Ni6CSi2 (P-62m)

Ni6CSi2 was derived from Ni6BSi2 (P-62m) by replacing B by C.

The geometry is from PBEsol (VASP, 520 eV cutoff) under symmetry constraints. Values from the machine-learned potential PET-OMat-S follow a separate relaxation.

Computing times, on virtual CPUs of a shared server
Method | k-points | One run
PBEsol (VASP) | 6×6×12 | 2 min on 1 CPU
rSCAN (VASP) | 6×6×12 | 6.2 min on 2 CPUs
PET-OMat-S | n/a | under 1 s on 1 CPU
One run is the wall time to compute the 9-atom cell from scratch, at fixed geometry with those k-points, plus any analysis of its bands, orbitals and charges, which differs between methods.

The density of states is a broadened average over interpolated bands, and can be 20% or more from the value at the Fermi level itself. The properties listed below are for a state with no moment on Ni. The formation energy's elemental references include diamond-cubic C.

The crystal is hexagonal (P-62m). Its primitive cell in extended XYZ format, in Å:
9
Lattice="-3.0403 0 5.2659 6.0805 0 0 0 2.7781 0" pbc="T T T"
C 0 1.389 0
Si 3.04 0 1.755
Si 0 0 3.511
Ni 2.324 0 4.025
Ni 1.433 0 0
Ni 1.207 1.389 2.091
Ni 3.666 1.389 0
Ni -0.717 0 1.241
Ni -1.833 1.389 3.175

Formation energy (eV/atom): PBEsol gives −0.364, PET-OMat-S gives −0.285
Volume per atom (Å³): PBEsol gives 9.88, PET-OMat-S gives 10.15
Bulk modulus (GPa): PET-OMat-S gives 218
Density of states at E_F (states/eV per atom): PBEsol gives 0.29

It has no band gap in PBEsol, and the states at the Fermi level are mainly Ni d.

At 0 K, PET-OMat-S finds no imaginary vibration in a supercell of 18 atoms.